Crystal record: LuGa2AlS6 (R3)

This crystal was derived from InGa2AlO6 (R3; itself made from Ga2O3 by substitution) by replacing O by S, then replacing In by Lu.

Method
We optimised the atoms and lattice with plane-wave LDA in VASP, keeping the symmetry. We then ran the hybrid HSE06@PBE (GPAW) on the result. For comparison we relaxed it with the machine-learned potential PET-MAD-S 1.6.

Computing times, on virtual CPUs of a shared server
Method | k-points | One run
LDA (VASP) | 5×5×5 | not given
r2SCAN (GPAW) | 5×5×5 | 10 min on 2 CPUs
HSE06@PBE (GPAW) | 3×3×3 | 2.6 min on 2 CPUs
PET-MAD-S 1.6 | n/a | under 1 s on 1 CPU
One run is the wall time to compute the 10-atom cell from scratch, at fixed geometry with those k-points, plus any analysis of its bands, orbitals and charges, which differs between methods.

The HSE06@PBE k-mesh misses a band edge, which was reached by a step of 0.41 eV along the LDA bands. The formation energy's elemental references include the S8 molecule.

Structure
The crystal is trigonal (R3). Its primitive cell in POSCAR format:
LuGa2AlS6
1.0
3.1033 1.7917 5.5768
-3.1033 1.7917 5.5768
0 -3.5834 5.5768
S Al Ga Lu
6 1 2 1
Direct
0.9692 0.5599 0.2137
0.2137 0.9692 0.5599
0.5599 0.2137 0.9692
0.0644 0.4447 0.7495
0.4447 0.7495 0.0644
0.7495 0.0644 0.4447
0.8465 0.8465 0.8465
0.1529 0.1529 0.1529
0.3565 0.3565 0.3565
0.6427 0.6427 0.6427

Stability
At 0 K, PET-MAD-S 1.6 finds no imaginary vibration in a supercell of 80 atoms.

Properties
Property | LDA | HSE06@PBE | PET-MAD-S 1.6
Band gap (eV) | 1.01 | 2.01 | n/a
Formation energy (eV/atom) | −1.129 | n/a | −1.165
Volume per atom (Å³) | 18.61 | n/a | 19.28
Bulk modulus (GPa) | n/a | n/a | 87

In LDA the gap is indirect; the valence edge is mainly S p; the conduction edge is mainly Ga s and S p.